Relaxed structures: InGa2BP4

In InGa2BP4, one In atom in 4 was replaced by Cd, Sn or Pb. All runs used one cell of 32 atoms, in which the atoms and the lattice relaxed.

Cd substituting for In in InGa2BP4 (P3m1), 1 in 4, relaxed in PBE (VASP):
{"group": "P3m1", "cell": {"a": 7.517, "c": 12.831}, "sites": [["B", "1b", "1/3", "2/3", 0.0132], ["B", "3d", 0.3294, 0.1647, 0.0162], ["Cd", "1a", 0, 0, 0.7772], ["Ga", "1a", 0, 0, 0.2397], ["Ga", "1b", "1/3", "2/3", 0.492], ["Ga", "3d", 0.0007, 0.5004, 0.2392], ["Ga", "3d", 0.3344, 0.1672, 0.4912], ["In", "3d", 0.5021, 0.0042, 0.7654], ["P", "1a", 0, 0, 0.424], ["P", "1a", 0, 0, 0.9699], ["P", "1b", "1/3", "2/3", 0.1688], ["P", "1b", "1/3", "2/3", 0.6758], ["P", "3d", 0.0007, 0.5004, 0.9662], ["P", "3d", 0.0007, 0.5004, 0.4236], ["P", "3d", 0.3249, 0.1625, 0.6736], ["P", "3d", 0.3337, 0.1669, 0.171]]}

Sn substituting for In in InGa2BP4 (P3m1), 1 in 4, relaxed in PBE (VASP):
{"group": "P3m1", "cell": {"a": 7.618, "c": 12.678}, "sites": [["B", "1b", "1/3", "2/3", 0.0164], ["B", "3d", 0.3634, 0.1817, 0.0132], ["Ga", "1a", 0, 0, 0.2296], ["Ga", "1b", "1/3", "2/3", 0.494], ["Ga", "3d", 0.0002, 0.5001, 0.2388], ["Ga", "3d", 0.3306, 0.1653, 0.4886], ["In", "3d", 0.0002, 0.5001, 0.7698], ["P", "1a", 0, 0, 0.4198], ["P", "1a", 0, 0, 0.9671], ["P", "1b", "1/3", "2/3", 0.1725], ["P", "1b", "1/3", "2/3", 0.6806], ["P", "3d", 0.0012, 0.5006, 0.4265], ["P", "3d", 0.3343, 0.1671, 0.6764], ["P", "3d", 0.3388, 0.1694, 0.1691], ["P", "3d", 0.5083, 0.0166, 0.9693], ["Sn", "1a", 0, 0, 0.765]]}

Pb substituting for In in InGa2BP4 (P3m1), 1 in 4, relaxed in PBE (VASP):
{"group": "P3m1", "cell": {"a": 7.598, "c": 12.791}, "sites": [["B", "1b", "1/3", "2/3", 0.0149], ["B", "3d", 0.338, 0.169, 0.0158], ["Ga", "1a", 0, 0, 0.2371], ["Ga", "1b", "1/3", "2/3", 0.4917], ["Ga", "3d", 0.0009, 0.5004, 0.2382], ["Ga", "3d", 0.3346, 0.1673, 0.4883], ["In", "3d", 0.0032, 0.5016, 0.7691], ["P", "1a", 0, 0, 0.4242], ["P", "1a", 0, 0, 0.976], ["P", "1b", "1/3", "2/3", 0.1703], ["P", "1b", "1/3", "2/3", 0.677], ["P", "3d", 0.0017, 0.5008, 0.4237], ["P", "3d", 0.3345, 0.1672, 0.1711], ["P", "3d", 0.3465, 0.1733, 0.6732], ["P", "3d", 0.501, 0.0021, 0.9688], ["Pb", "1a", 0, 0, 0.7643]]}
